Relaxed structures from a DFT study of In on Ca's site in CaF2 (Fm-3m)

They can include metastable forms and reference structures, such as a clean host or a free molecule. Learned potentials proposed many of the starting structures, and made any amorphous part.

A periodic cell (Ca38F78In, charge -3), relaxed in r2SCAN:
117
Lattice="-8.1575 5.4383 8.1575 -8.1575 -8.1575 5.4383 8.1575 5.4383 8.1575" pbc="T T T"
In -0.018 -0.01 0.673
F -2.453 -2.45 2.462
Ca -2.725 -0.115 2.726
F -4.129 -4.133 4.099
F -4.154 -1.334 4.147
F -4.084 1.35 4.068
F -1.279 -1.294 4.236
F -1.35 1.328 4.204
F 1.296 1.295 4.253
Ca -2.716 -2.72 5.347
Ca -5.446 0.017 5.448
Ca -2.705 2.686 5.415
Ca 2.729 2.713 5.405
Ca -5.493 -5.5 5.546
Ca 0.003 -0.005 5.532
F -4.015 -4.023 6.744
F -6.896 -3.94 6.719
F -4.082 -1.359 6.808
F -6.783 -1.338 6.773
F -4.068 1.347 6.804
F -6.78 1.361 6.784
F -4.052 4.044 6.772
F -1.347 4.043 6.779
F -6.77 4.059 6.797
F 1.318 4.072 6.807
F 3.99 4.102 6.789
F -1.385 -1.382 6.865
F -1.368 1.35 6.877
F 1.376 1.369 6.876
F -5.717 -5.724 7.87
Ca -5.44 -2.812 8.129
Ca -8.129 -0.04 8.129
Ca -2.682 5.409 8.112
Ca -8.046 -5.444 8.166
Ca -2.737 -0.026 8.185
Ca -5.449 2.734 8.169
Ca 0.008 2.708 8.192
F -9.44 1.206 9.44
F 3.928 4.165 9.442
F -9.513 -4.101 9.499
F -4.053 -4.056 9.529
F -9.529 -1.411 9.514
F -6.79 -1.404 9.497
F -4.1 -1.374 9.512
F -1.365 -1.359 9.546
F -6.793 1.263 9.485
F -4.078 1.349 9.519
F -1.374 1.356 9.542
F 1.348 1.353 9.542
F -3.985 4.066 9.478
F -1.334 4.073 9.518
F 1.323 4.08 9.529
F -6.814 -4.034 9.587
F -6.504 3.788 9.847
Ca -8.174 -2.728 10.865
Ca -2.71 -2.718 10.92
Ca -5.455 0.002 10.856
Ca 0.005 -0.014 10.931
Ca -10.888 0.054 10.865
Ca -8.268 2.715 10.877
Ca -2.743 2.736 10.873
Ca 2.779 2.712 10.878
Ca -5.436 5.549 10.888
Ca -0.007 5.46 10.878
F -12.147 -1.396 12.207
F -9.484 -1.376 12.22
F -6.819 -1.348 12.214
F -4.112 -1.334 12.219
F -6.807 1.356 12.227
F -4.098 1.369 12.233
F -1.393 1.394 12.223
F 1.333 1.446 12.227
F -4.075 4.093 12.235
F -1.383 4.115 12.221
F 1.344 4.128 12.216
F -1.353 6.819 12.222
F 1.357 6.819 12.233
F -1.395 -1.321 12.261
F -9.493 1.28 12.284
F -6.807 4.098 12.341
F -4.011 6.777 12.301
Ca -5.482 -2.701 13.563
Ca -8.159 -0.003 13.602
Ca -2.722 -0.003 13.616
Ca -5.457 2.741 13.566
Ca -0.025 2.755 13.552
Ca -2.709 5.464 13.627
Ca -0.015 8.188 13.627
F -1.565 9.33 14.744
F -12.089 -1.456 14.869
F -9.487 -1.362 14.948
F -4.187 -1.345 14.919
F -9.515 1.351 14.928
F -6.798 1.353 14.948
F -4.105 1.378 14.95
F -1.379 1.451 14.917
F -4.081 4.081 14.946
F -1.366 4.083 14.948
F -6.827 -1.351 14.953
F -6.792 4.056 14.991
F -1.328 6.741 14.95
F -4.067 6.814 14.979
F -1.663 -1.068 15.297
Ca -10.947 -0.004 16.285
Ca -5.432 -0.005 16.313
Ca -8.174 2.7 16.316
Ca -2.718 2.7 16.309
Ca -5.437 5.426 16.325
Ca -2.667 8.215 16.432
F -9.52 1.363 17.593
F -6.826 4.064 17.616
F -4.137 6.743 17.644
F -4.076 1.345 17.671
F -6.793 1.36 17.665
F -4.081 4.055 17.66
Ca -5.448 2.723 19.066
F -6.593 4.273 20.184

A periodic cell (Ca38F78In, charge -2, atomic moments summing to 0.4 μB), relaxed in r2SCAN:
117
Lattice="-8.1575 5.4383 8.1575 -8.1575 -8.1575 5.4383 8.1575 5.4383 8.1575" pbc="T T T"
In -0.231 -0.23 0.227
F -2.429 -2.426 2.423
Ca -2.721 -0.107 2.714
F -4.096 -4.105 4.091
F -4.14 -1.332 4.132
F -4.073 1.349 4.068
F -1.268 -1.278 4.211
F -1.343 1.363 4.151
F 1.376 1.366 4.156
Ca -5.454 -5.462 5.438
Ca -2.705 -2.708 5.359
Ca -5.441 0.008 5.442
Ca -2.715 2.702 5.434
Ca 0.03 0.028 5.484
Ca 2.734 2.722 5.455
F -6.671 3.905 6.67
F -4.07 -4.074 6.782
F -6.808 -4.049 6.797
F -6.777 -1.387 6.776
F -4.067 -1.367 6.796
F -1.363 -1.361 6.818
F -6.793 1.295 6.788
F -4.064 1.34 6.795
F -1.356 1.363 6.838
F 1.379 1.375 6.845
F -4.026 4.065 6.798
F -1.342 4.061 6.796
F 1.327 4.076 6.787
F 4.011 4.1 6.787
F -6.673 -6.685 6.975
Ca -5.427 -2.737 8.136
Ca -8.132 -0.051 8.122
Ca -8.16 -5.444 8.174
Ca -2.71 -0.019 8.162
Ca -5.426 2.7 8.156
Ca 0.003 2.712 8.181
F -9.441 1.202 9.423
F 3.929 4.164 9.427
F -9.523 -4.087 9.52
F -6.79 -4.081 9.522
F -4.086 -4.088 9.495
F -9.519 -1.414 9.508
F -6.79 -1.403 9.501
F -4.095 -1.361 9.501
F -1.363 -1.372 9.485
F -6.794 1.29 9.49
F -4.064 1.349 9.517
F -1.365 1.356 9.528
F 1.348 1.357 9.532
F -4.011 4.079 9.512
F -1.346 4.074 9.519
F 1.317 4.082 9.515
F -6.604 3.894 9.688
Ca -8.168 -2.731 10.864
Ca -2.74 -2.722 10.867
Ca -10.868 0.042 10.859
Ca -5.457 0.009 10.857
Ca -0.001 -0.018 10.899
Ca -8.264 2.719 10.861
Ca -2.712 2.72 10.877
Ca 2.77 2.724 10.862
Ca -5.426 5.432 10.892
Ca -0.001 5.438 10.871
F -1.542 -1.235 12.12
F -12.15 -1.377 12.237
F -9.492 -1.377 12.222
F -6.833 -1.344 12.206
F -4.156 -1.344 12.219
F -6.807 1.368 12.217
F -4.094 1.371 12.226
F -1.365 1.407 12.244
F 1.354 1.443 12.247
F -4.058 4.077 12.245
F -1.363 4.102 12.233
F 1.352 4.114 12.222
F -4.064 6.805 12.242
F -1.362 6.795 12.211
F 1.363 6.798 12.224
F -9.487 1.293 12.274
F -6.787 4.096 12.285
Ca -10.857 -2.724 13.582
Ca -5.489 -2.69 13.56
Ca -8.153 -0.007 13.59
Ca -2.744 0.009 13.6
Ca -5.453 2.728 13.574
Ca 0.003 2.727 13.581
Ca -2.716 5.453 13.605
Ca -0.008 8.148 13.583
F -1.548 9.337 14.762
F -12.186 -1.372 14.95
F -9.505 -1.361 14.946
F -4.152 -1.346 14.934
F -9.522 1.359 14.919
F -6.795 1.354 14.925
F -6.791 4.07 14.949
F -1.366 4.068 14.942
F -1.339 6.737 14.938
F -6.825 -1.353 14.952
F -4.094 1.38 14.952
F -1.356 1.415 14.952
F -4.08 4.08 14.95
F -4.07 6.796 14.962
F -1.552 -1.175 15.141
Ca -10.874 0.005 16.293
Ca -5.434 -0.004 16.308
Ca -8.166 2.711 16.292
Ca -2.724 2.712 16.312
Ca -5.454 5.414 16.321
Ca -2.722 8.153 16.418
F -9.519 1.361 17.601
F -6.804 1.352 17.616
F -6.821 4.055 17.604
F -4.14 6.731 17.642
F -4.075 1.342 17.669
F -4.077 4.059 17.665
Ca -5.447 2.709 19.044
F -6.575 4.289 20.174

A periodic cell (Ca38F78In, atomic moments summing to 0.8 μB), relaxed in r2SCAN:
117
Lattice="-8.1575 5.4383 8.1575 -8.1575 -8.1575 5.4383 8.1575 5.4383 8.1575" pbc="T T T"
In 0.001 0.001 0.001
F -1.385 -1.385 1.384
Ca -2.73 0 2.723
F -4.076 -4.076 4.077
F -4.081 -1.361 4.08
F -1.361 -1.36 4.082
F -4.081 1.361 4.08
F -1.361 1.36 4.082
F 1.358 1.362 4.085
Ca -5.43 -5.427 5.439
Ca -2.719 -2.719 5.439
Ca -5.438 -0.002 5.438
Ca -0.001 0 5.44
Ca -2.718 2.719 5.439
Ca 2.719 2.72 5.439
F -6.773 -6.772 6.824
F -6.797 -4.072 6.799
F -4.076 -4.076 6.8
F -6.797 -1.36 6.798
F -4.078 -1.36 6.798
F -1.36 -1.36 6.798
F -6.797 1.353 6.797
F -4.076 1.356 6.796
F -1.359 1.36 6.798
F 1.359 1.36 6.798
F -6.771 4.053 6.774
F -4.073 4.077 6.799
F -1.359 4.079 6.798
F 1.359 4.079 6.798
F 4.075 4.078 6.796
Ca -8.158 -5.427 8.165
Ca -5.438 -2.717 8.158
Ca -8.157 -0.003 8.158
Ca -2.719 0 8.156
Ca -5.43 2.708 8.158
Ca 0 2.72 8.157
Ca -2.717 5.438 8.159
Ca 2.717 5.438 8.156
F -9.519 -4.075 9.52
F -6.796 -4.075 9.52
F -4.08 -4.08 9.515
F -9.517 -1.361 9.518
F -6.798 -1.361 9.518
F -4.08 -1.358 9.514
F -1.358 -1.358 9.511
F -9.518 1.353 9.517
F -6.797 1.353 9.518
F -4.076 1.357 9.519
F -1.361 1.363 9.514
F 1.361 1.363 9.514
F -6.773 4.053 9.543
F -4.075 4.079 9.519
F -1.359 4.079 9.517
F 1.359 4.079 9.516
F 4.073 4.077 9.515
Ca -8.157 -2.719 10.878
Ca -2.723 -2.719 10.866
Ca -10.876 -0.001 10.877
Ca -5.438 -0.001 10.877
Ca 0 0.011 10.869
Ca -8.158 2.708 10.884
Ca -2.719 2.72 10.876
Ca 2.719 2.72 10.876
Ca -5.434 5.438 10.888
Ca 0 5.438 10.875
F -12.23 -1.358 12.238
F -9.516 -1.36 12.237
F -6.799 -1.36 12.236
F -4.082 -1.359 12.235
F -1.384 -1.334 12.21
F -9.519 1.356 12.24
F -6.796 1.356 12.239
F -4.082 1.363 12.234
F -1.36 1.366 12.235
F 1.36 1.366 12.236
F -6.799 4.077 12.242
F -4.078 4.077 12.239
F -1.359 4.08 12.236
F 1.359 4.08 12.235
F -4.077 6.8 12.239
F -1.361 6.794 12.233
F 1.361 6.795 12.233
Ca -8.157 -0.001 13.597
Ca -2.727 0.011 13.595
Ca -5.439 2.719 13.597
Ca 0 2.723 13.596
Ca -2.72 5.437 13.595
Ca 0.001 8.146 13.588
F -1.383 9.491 14.929
F -12.233 -1.359 14.957
F -9.516 -1.36 14.955
F -6.799 -1.36 14.955
F -4.085 -1.358 14.954
F -1.385 -1.333 14.98
F -9.516 1.359 14.955
F -6.798 1.359 14.955
F -4.081 1.363 14.958
F -1.36 1.367 14.956
F -6.798 4.079 14.956
F -4.079 4.079 14.956
F -1.36 4.079 14.955
F -4.082 6.795 14.953
F -1.36 6.791 14.954
Ca -10.876 0 16.314
Ca -5.439 0 16.314
Ca -8.156 2.719 16.313
Ca -2.72 2.721 16.316
Ca -5.438 5.438 16.314
Ca -2.727 8.146 16.314
F -9.516 1.358 17.669
F -6.796 1.359 17.671
F -4.076 1.358 17.673
F -6.796 4.079 17.671
F -4.076 4.081 17.673
F -4.081 6.795 17.676
Ca -5.427 2.719 19.03
F -6.771 4.105 20.369

A periodic cell (Ca38F78In, charge -5), relaxed in r2SCAN:
117
Lattice="-8.1575 5.4383 8.1575 -8.1575 -8.1575 5.4383 8.1575 5.4383 8.1575" pbc="T T T"
F -1.774 -1.742 1.757
Ca -2.717 -0.008 2.719
F -4.018 -4.044 4.096
F -4.099 -1.353 4.116
F -4.089 1.372 4.09
F -1.388 1.384 4.127
F -1.372 -1.288 4.202
F 1.31 1.415 4.262
Ca -5.444 -5.568 5.338
Ca -2.702 -2.709 5.399
Ca -5.436 0.028 5.46
Ca -0.009 0.048 5.473
Ca -2.735 2.727 5.454
Ca 2.812 2.722 5.462
F -6.258 3.563 6.273
F -4.088 -4.093 6.767
F -6.873 -3.97 6.834
F -6.77 -1.393 6.781
F -4.062 -1.373 6.81
F -1.361 -1.354 6.789
F -6.775 1.198 6.836
F -4.033 1.332 6.806
F -1.362 1.374 6.845
F -3.877 4.097 6.802
F -1.258 4.056 6.797
F 1.374 4.064 6.814
F 1.375 1.364 6.881
F 3.999 4.172 6.913
F -6.377 -6.39 7.226
In -7.756 5.042 7.766
Ca -5.424 -2.763 8.139
Ca -8.137 -5.469 8.159
Ca -8.136 -0.097 8.155
Ca -2.687 -0.044 8.201
Ca -5.448 2.727 8.227
Ca 0.022 2.7 8.191
Ca 2.695 5.462 8.196
F -1.31 -1.394 9.404
F -3.85 4.114 9.436
F -9.513 -4.099 9.529
F -6.783 -4.094 9.549
F -4.102 -4.063 9.469
F -6.756 -1.453 9.52
F -9.498 -1.45 9.515
F -4.054 -1.4 9.538
F -6.83 1.14 9.463
F -9.492 1.207 9.471
F -4.004 1.284 9.49
F -1.326 1.34 9.548
F 1.342 1.4 9.519
F -1.277 4.066 9.539
F 1.331 4.08 9.533
F 3.917 4.151 9.586
F -5.724 3.029 10.533
Ca -8.049 2.748 10.72
Ca -5.441 5.331 10.727
Ca -10.904 0.018 10.848
Ca -8.124 -2.753 10.864
Ca -2.589 -2.83 10.908
Ca 0.107 -0.133 10.928
Ca -5.405 0.022 10.871
Ca 2.726 2.649 10.903
Ca -2.739 2.711 10.875
Ca 0.034 5.443 10.885
F -1.76 -0.973 11.878
F -1.327 6.764 12.147
F -6.824 -1.378 12.225
F -9.435 -1.346 12.185
F -6.823 1.314 12.224
F -9.495 1.385 12.17
F -4.061 1.359 12.247
F -1.342 4.138 12.242
F 1.375 4.111 12.237
F -4.12 6.773 12.196
F 1.364 6.802 12.237
F -12.004 -1.414 12.272
F -4.217 -1.34 12.299
F -1.373 1.489 12.284
F 1.294 1.465 12.347
F -4.004 4.131 12.256
F -6.9 4.208 12.281
Ca -5.46 2.778 13.448
Ca -8.154 0.02 13.537
Ca -10.765 -2.718 13.58
Ca -2.71 -0.019 13.599
Ca -0.026 2.737 13.61
Ca -2.713 5.525 13.591
Ca -0.064 8.196 13.617
F -2.386 8.449 13.895
F -9.529 1.343 14.845
F -6.782 1.375 14.841
F -12.058 -1.384 14.924
F -9.421 -1.353 14.927
F -4.112 1.387 14.928
F -6.768 4.103 14.888
F -4.087 4.076 14.928
F -6.793 -1.324 14.96
F -4.103 -1.321 14.991
F -1.411 -1.324 15.026
F -1.391 1.347 14.983
F -1.391 4.015 14.953
F -1.257 6.596 14.979
F -4.109 6.739 15
Ca -8.136 2.71 16.211
Ca -2.577 8.174 16.207
Ca -10.889 -0.007 16.334
Ca -5.447 0.035 16.323
Ca -2.735 2.69 16.29
Ca -5.427 5.43 16.391
F -9.46 1.401 17.448
F -6.815 1.372 17.485
F -6.832 4.006 17.478
F -3.999 4.056 17.608
F -4.038 6.851 17.646
F -4.067 1.36 17.662
Ca -5.449 2.799 19.07
F -5.74 5.095 19.348

A periodic cell (Ca38F78In, charge -4, atomic moments summing to 0.4 μB), relaxed in r2SCAN:
117
Lattice="-8.1575 5.4383 8.1575 -8.1575 -8.1575 5.4383 8.1575 5.4383 8.1575" pbc="T T T"
F -1.672 -1.648 1.658
Ca -2.705 0 2.72
F -3.997 -4.007 4.105
F -4.093 -1.334 4.097
F -4.091 1.378 4.082
F -1.353 -1.31 4.176
F -1.39 1.371 4.171
F 1.301 1.397 4.238
Ca -5.407 -5.514 5.337
Ca -2.693 -2.695 5.415
Ca -5.439 0.028 5.461
Ca -0.013 0.034 5.496
Ca -2.736 2.73 5.462
Ca 2.715 2.69 5.458
F -6.443 3.726 6.431
F -4.081 -4.072 6.792
F -6.864 -3.964 6.85
F -6.785 -1.354 6.8
F -4.068 -1.36 6.801
F -1.368 -1.359 6.806
F -6.833 1.259 6.787
F -4.072 1.351 6.81
F -3.918 4.097 6.8
F -1.281 4.068 6.801
F 1.359 4.063 6.818
F 4.024 4.078 6.806
F -1.37 1.375 6.86
F 1.369 1.353 6.891
F -6.423 -6.434 7.19
Ca -5.44 -2.743 8.146
Ca -8.176 -0.04 8.137
Ca -8.149 -5.45 8.175
Ca -2.695 -0.024 8.19
Ca 0.005 2.709 8.203
Ca -2.617 5.439 8.163
Ca 2.702 5.441 8.163
Ca -5.413 2.784 8.266
F -1.363 -1.413 9.435
F -6.875 1.22 9.433
F -9.522 -4.083 9.534
F -4.088 -4.096 9.517
F -9.503 -1.421 9.515
F -6.784 -1.405 9.513
F -4.097 -1.381 9.513
F -9.53 1.251 9.457
F -4.002 1.287 9.494
F 1.32 1.406 9.524
F -3.811 4.094 9.474
F 1.356 4.091 9.542
F 3.971 4.1 9.517
F -6.782 -4.076 9.556
F -1.336 1.326 9.563
F -1.257 4.065 9.555
F -5.674 2.986 10.609
Ca -8.03 2.807 10.787
Ca -5.395 5.319 10.796
Ca -8.132 -2.725 10.872
Ca -2.708 -2.716 10.887
Ca -10.89 0.027 10.864
Ca -5.446 0.07 10.857
Ca -2.733 2.693 10.896
Ca 2.714 2.658 10.908
Ca 0.023 5.446 10.894
Ca 0.124 -0.087 10.993
F -1.664 -1.089 11.969
F -6.802 -1.365 12.225
F -4.188 -1.37 12.245
F -9.417 -1.344 12.21
F -9.484 1.394 12.196
F 1.374 4.13 12.244
F -4.088 6.795 12.248
F -1.368 6.8 12.224
F 1.368 6.804 12.22
F -11.97 -1.381 12.283
F -6.826 1.317 12.258
F -4.057 1.33 12.265
F -1.343 1.458 12.281
F -3.99 4.104 12.296
F -1.343 4.134 12.253
F -6.87 4.193 12.348
F 1.316 1.501 12.36
Ca -5.458 2.757 13.494
In -15.48 -2.714 13.6
Ca -8.152 0.014 13.563
Ca -2.692 -0.02 13.607
Ca -0.016 2.76 13.629
Ca -2.737 5.461 13.613
Ca 0.005 8.172 13.59
F -1.504 9.372 14.791
F -9.536 1.343 14.901
F -6.795 1.369 14.887
F -4.102 1.379 14.94
F -1.362 6.748 14.933
F -12.065 -1.378 14.959
F -4.133 -1.351 14.961
F -9.431 -1.347 14.965
F -6.797 -1.341 14.952
F -1.38 1.412 14.974
F -6.795 4.078 14.958
F -4.109 4.081 14.96
F -1.402 4.08 14.96
F -4.092 6.782 14.979
F -1.498 -1.215 15.128
Ca -10.894 -0.01 16.302
Ca -5.443 0.034 16.308
Ca -8.173 2.686 16.268
Ca -2.739 2.697 16.306
Ca -2.694 8.178 16.317
Ca -5.464 5.404 16.43
F -6.84 1.341 17.536
F -9.538 1.344 17.594
F -6.884 3.977 17.572
F -3.998 4.054 17.62
F -4.087 1.365 17.675
F -4.07 6.832 17.658
Ca -5.411 2.836 19.122
F -5.684 5.162 19.316

A periodic cell (Ca19F40In, charge -3), relaxed in r2SCAN:
60
Lattice="-2.7192 5.4383 8.1575 8.1575 5.4383 2.7192 -8.1575 5.4383 -2.7192" pbc="T T T"
F -6.641 6.98 -1.071
Ca -2.742 2.715 -0.001
Ca -0.016 5.438 0.002
Ca -5.432 5.452 0.019
Ca -2.7 8.231 0.04
F -1.366 6.701 1.219
F -4.117 4.06 1.32
F -1.399 4.116 1.331
F 3.978 4.085 1.348
F -4.13 6.804 1.32
F 1.281 6.804 1.348
F -4.28 9.611 1.281
F 1.284 4.11 1.411
F 3.972 6.788 1.371
F -6.796 6.808 1.496
F 1.6 9.353 1.553
F -2.319 8.621 2.262
Ca -2.757 5.462 2.642
Ca 2.619 5.464 2.687
Ca -5.393 8.198 2.729
Ca -0.117 8.21 2.724
Ca -2.686 10.812 2.666
Ca -0.024 2.748 2.78
F -1.417 6.671 3.946
F -9.355 9.275 3.884
F -1.435 4.083 4.017
F -4.105 6.768 4.031
F 1.328 6.798 4.027
F -4.019 12.214 4.015
F 1.268 4.106 4.147
F 4.001 6.807 4.054
F -6.745 9.504 4.111
F -4.07 9.517 4.123
F 1.357 9.555 4.13
F -1.314 12.235 4.14
F -1.338 9.654 4.213
F 6.617 7.039 4.269
Ca -2.619 8.107 5.44
Ca 2.638 8.119 5.432
Ca -2.722 13.567 5.379
Ca -0.063 5.514 5.492
Ca -5.364 10.847 5.47
Ca 0.009 10.849 5.519
F -0.39 7.73 5.858
F -4.335 6.954 6.614
F 4.048 9.509 6.661
F -4.033 12.201 6.75
F -6.713 9.528 6.791
F -4.027 9.506 6.807
F 1.386 9.514 6.845
F -6.726 12.23 6.81
F -1.352 12.197 6.827
F 1.367 12.252 6.84
F 1.527 6.696 6.878
F -1.385 9.608 6.946
In -2.725 5.443 8.146
Ca -0.048 8.079 8.11
Ca 2.689 10.866 8.14
Ca -0.004 13.598 8.161
F 3.886 9.325 9.22

A periodic cell (Ca19F40In, charge -2, atomic moments summing to 0.4 μB), relaxed in r2SCAN:
60
Lattice="-2.7192 5.4383 8.1575 8.1575 5.4383 2.7192 -8.1575 5.4383 -2.7192" pbc="T T T"
F -6.526 6.943 -1.054
In -0.028 0.416 -0.008
Ca -2.692 2.712 -0.022
Ca -5.395 5.4 0.047
Ca -2.732 8.183 -0.027
F -4.085 4.038 1.341
F -1.412 4.138 1.338
F -4.086 6.809 1.321
F -1.388 6.782 1.301
F 1.319 4.145 1.378
F 3.976 4.083 1.359
F -6.813 6.766 1.449
F 1.288 6.787 1.357
F 3.964 6.792 1.375
F -4.187 9.521 1.355
F -1.594 9.38 1.549
F 1.521 9.395 1.551
Ca -0.037 2.711 2.656
Ca -2.744 5.448 2.675
Ca 2.666 5.446 2.707
Ca -5.461 8.137 2.709
Ca -0.046 8.183 2.7
Ca -2.8 10.836 2.776
F -9.343 9.395 3.885
F -1.393 4.084 3.993
F -4.111 6.769 3.977
F -1.408 6.789 3.975
F 1.325 4.038 4.051
F 1.308 6.805 4.051
F 3.96 6.77 4.079
F -6.745 9.516 4.066
F -4.096 9.479 4.09
F 1.338 9.516 4.144
F -4.074 12.246 4.086
F -1.373 9.526 4.152
F -1.358 12.229 4.16
F 6.469 6.936 4.36
Ca 0.03 5.4 5.364
Ca 2.694 8.14 5.429
Ca -5.43 10.884 5.434
Ca -2.722 13.62 5.441
Ca -2.728 8.147 5.481
Ca -0.023 10.886 5.463
F -4.394 6.934 6.488
F -1.076 6.941 6.49
F 4.052 9.518 6.709
F 1.434 6.765 6.779
F -6.746 9.52 6.78
F 1.314 9.474 6.797
F -4.089 9.573 6.759
F -1.355 9.581 6.806
F -6.728 12.227 6.765
F -4.055 12.223 6.781
F -1.378 12.224 6.836
F 1.317 12.248 6.82
Ca 2.626 10.839 8.092
Ca -2.749 10.855 8.146
Ca -0.08 8.144 8.165
Ca -0.038 13.622 8.168
F 3.862 9.382 9.299

A periodic cell (Ca19F40In, charge +1), relaxed in HSE06:
60
Lattice="-2.7192 5.4383 8.1575 8.1575 5.4383 2.7192 -8.1575 5.4383 -2.7192" pbc="T T T"
F -6.883 6.715 -1.449
F -4.118 4.074 -1.347
F -4.119 6.804 -1.347
In 0.001 0.001 0.002
Ca -2.73 2.736 0.009
Ca -5.429 5.439 0.019
Ca 0.002 5.439 0.001
Ca -2.731 8.142 0.007
F -6.797 6.804 1.321
F -1.271 9.602 1.273
F 1.272 9.6 1.272
F -4.073 4.084 1.378
F -1.354 4.062 1.378
F 1.378 4.059 1.356
F -4.073 6.793 1.378
F -1.354 6.82 1.378
F 1.378 6.818 1.356
F -4.04 9.512 1.361
Ca 0.008 2.737 2.732
Ca -2.716 5.439 2.746
Ca 2.746 5.439 2.717
Ca 0.009 8.142 2.733
Ca -5.437 8.158 2.719
Ca -2.737 10.878 2.729
F 6.889 6.717 3.992
F -1.371 9.512 4.038
F 1.362 9.513 4.041
F -1.371 12.242 4.04
F -1.346 4.074 4.121
F 1.378 4.084 4.074
F -4.078 6.804 4.119
F -1.346 6.803 4.12
F 1.379 6.794 4.074
F 4.118 6.804 4.08
F -6.835 9.512 4.08
F -4.096 9.523 4.085
F -4.096 12.232 4.084
F -9.604 9.602 4.168
Ca 0.02 5.439 5.429
Ca -2.725 8.175 5.426
Ca 2.72 8.158 5.44
Ca -5.463 10.879 5.441
Ca -0.001 10.877 5.413
Ca -2.727 13.579 5.426
F 1.32 6.803 6.798
F -4.096 9.498 6.803
F -1.364 9.498 6.78
F 1.356 9.523 6.78
F 4.08 9.513 6.837
F 1.356 12.232 6.78
F -4.096 12.256 6.804
F -1.363 12.257 6.78
F -3.991 6.715 6.887
F -1.449 6.716 6.886
Ca 2.711 10.877 8.14
Ca 0.014 8.176 8.15
Ca 0.013 13.579 8.151
F 1.401 9.513 9.505
F 1.401 12.242 9.505
F 4.169 9.601 9.606

A periodic cell (Ca19F40In, net moment 1 μB), relaxed in HSE06:
60
Lattice="-2.7192 5.4383 8.1575 8.1575 5.4383 2.7192 -8.1575 5.4383 -2.7192" pbc="T T T"
F -4.076 4.081 -1.358
F -4.076 6.797 -1.358
F -6.772 6.825 -1.333
In 0.002 0.001 0.001
Ca -2.726 2.731 0
Ca -5.433 5.439 0.012
Ca 0.001 5.439 0.001
Ca -2.726 8.147 0
F -4.079 4.081 1.361
F -1.36 4.084 1.359
F 1.359 4.084 1.362
F 4.078 4.081 1.359
F -6.798 6.8 1.367
F -4.079 6.796 1.361
F -1.36 6.794 1.359
F 1.359 6.794 1.362
F 4.078 6.797 1.359
F -4.084 9.516 1.359
F -1.385 9.492 1.385
F 1.385 9.492 1.387
Ca 0 2.731 2.728
Ca -2.716 5.439 2.721
Ca 2.722 5.439 2.717
Ca 0 8.147 2.728
Ca -5.437 8.158 2.72
Ca -2.729 10.877 2.724
F -1.358 4.081 4.077
F 1.361 4.082 4.08
F -4.076 6.8 4.073
F -1.358 6.797 4.077
F 1.361 6.797 4.08
F 4.073 6.8 4.078
F 6.773 6.825 4.104
F -9.49 9.492 4.055
F -6.79 9.516 4.081
F -4.078 9.52 4.079
F -1.36 9.519 4.082
F 1.359 9.516 4.086
F -4.078 12.235 4.078
F -1.36 12.236 4.081
Ca 0.012 5.439 5.435
Ca -2.718 8.169 5.431
Ca 2.72 8.158 5.439
Ca -5.439 10.877 5.442
Ca -0.002 10.877 5.438
Ca -2.718 13.585 5.431
F -4.102 6.824 6.773
F -1.332 6.825 6.774
F 1.367 6.8 6.8
F -4.077 9.522 6.797
F -1.357 9.523 6.8
F 1.361 9.52 6.798
F 4.081 9.516 6.792
F -4.077 12.232 6.797
F -1.357 12.233 6.8
F 1.361 12.235 6.798
Ca 2.716 10.877 8.147
Ca 0.009 8.169 8.159
Ca 0.009 13.585 8.159
F 4.056 9.492 9.492

A periodic cell (Ca19F40In, charge -1), relaxed in HSE06:
60
Lattice="-2.7192 5.4383 8.1575 8.1575 5.4383 2.7192 -8.1575 5.4383 -2.7192" pbc="T T T"
F -6.645 6.943 -1.199
In 0.001 0 0.001
Ca -2.732 2.728 -0.01
Ca -5.427 5.439 0.015
Ca 0.001 5.439 0.001
Ca -2.732 8.15 -0.008
F -4.085 4.077 1.341
F -1.367 4.107 1.331
F -4.085 6.802 1.341
F -1.367 6.77 1.331
F 1.331 4.107 1.369
F 4.028 4.091 1.375
F -6.801 6.792 1.42
F 1.331 6.771 1.37
F 4.027 6.787 1.375
F -4.139 9.525 1.356
F -1.52 9.372 1.514
F 1.514 9.373 1.521
Ca -0.008 2.729 2.734
Ca -2.717 5.44 2.69
Ca 2.69 5.439 2.718
Ca -0.009 8.15 2.733
Ca -5.437 8.158 2.72
Ca -2.732 10.877 2.73
F -9.355 9.373 3.927
F -1.374 4.091 4.027
F -4.074 6.792 4.018
F -1.373 6.788 4.028
F 1.341 4.077 4.087
F 1.341 6.802 4.087
F 4.019 6.792 4.075
F -6.736 9.525 4.084
F -4.058 9.515 4.072
F -1.343 9.53 4.133
F 1.356 9.524 4.14
F -4.058 12.24 4.072
F -1.343 12.226 4.131
F 6.638 6.944 4.233
Ca 0.015 5.438 5.429
Ca -2.709 8.167 5.425
Ca 2.72 8.158 5.438
Ca -5.406 10.877 5.441
Ca -2.707 13.588 5.426
Ca 0 10.879 5.47
F -4.231 6.944 6.637
F -1.197 6.944 6.646
F 4.084 9.524 6.737
F 1.421 6.793 6.803
F -6.745 9.529 6.783
F -4.048 9.546 6.79
F -1.35 9.545 6.828
F 1.369 9.515 6.818
F -6.745 12.226 6.783
F -4.049 12.209 6.79
F -1.35 12.208 6.829
F 1.368 12.24 6.818
Ca 2.71 10.879 8.143
Ca 0.015 8.168 8.169
Ca 0.014 13.587 8.167
F 3.925 9.371 9.355
